Au3NbSeTe3 (R3m)

Au3NbSeTe3 was modelled from Cu3NbSeTe3 (R3m) by replacing Cu by Au.

Method
PBEsol: plane-wave DFT (VASP), gave the structure
HSE06: hybrid DFT (VASP), relaxed for itself
MACE-MPA-0+D3(BJ): machine-learned potential, relaxed for itself

Computing times, on virtual CPUs of a shared Intel Xeon server
Method | k-points | One run
PBEsol (VASP) | 4×4×4 | not given
r2SCAN (GPAW) | 4×4×4 | 3.1 min on 2 CPUs
MGGAC (VASP) | 4×4×4 | not given
DD-RSH-CAM (VASP) | 2×2×2 | not given
HSE06 (VASP) | 3×3×3 | not given
MACE-MPA-0+D3(BJ) | n/a | under 1 s on 1 CPU
One run is the wall time to compute the 8-atom cell from scratch, at fixed geometry with those k-points, plus any analysis of its bands, orbitals and charges, which differs between methods. One run of DD-RSH-CAM (VASP) leaves out the run for its permittivity. Semilocal runs correct the energies, forces and stresses of HSE06 (VASP) for a coarse k-mesh, and a single run's time leaves them out.

Spin-orbit coupling is left out of the properties listed below, though the crystal holds Te. The HSE06 k-mesh is coarse, which can put its gap about 0.05 eV off.

Properties
Property | PBEsol | HSE06 | MACE-MPA-0+D3(BJ)
Band gap (eV) | 0.82 | 1.54 | n/a
Formation energy (eV/atom) | −0.249 | −0.381 | −0.194
Volume per atom (Å³) | 28.87 | 30.48 | 27.36
Bulk modulus (GPa) | 33 | n/a | 32

In PBEsol the gap is indirect; the valence edge is mainly Te p and Au d.

Stability
At 0 K, PBEsol finds no imaginary vibration at the zone centre.

Structure
The crystal is trigonal (R3m). Its primitive cell in JSON:
{"lattice_angstrom": [[4.2842, 2.4735, 3.6326], [-4.2842, 2.4735, 3.6326], [0.0, -4.947, 3.6326]], "species": ["Au", "Au", "Au", "Se", "Nb", "Te", "Te", "Te"], "fractional": [[0.1698, 0.6651, 0.1698], [0.1698, 0.1698, 0.6651], [0.6651, 0.1698, 0.1698], [0.9398, 0.9398, 0.9398], [0.1665, 0.1665, 0.1665], [0.4224, 0.9016, 0.4224], [0.4224, 0.4224, 0.9016], [0.9016, 0.4224, 0.4224]]}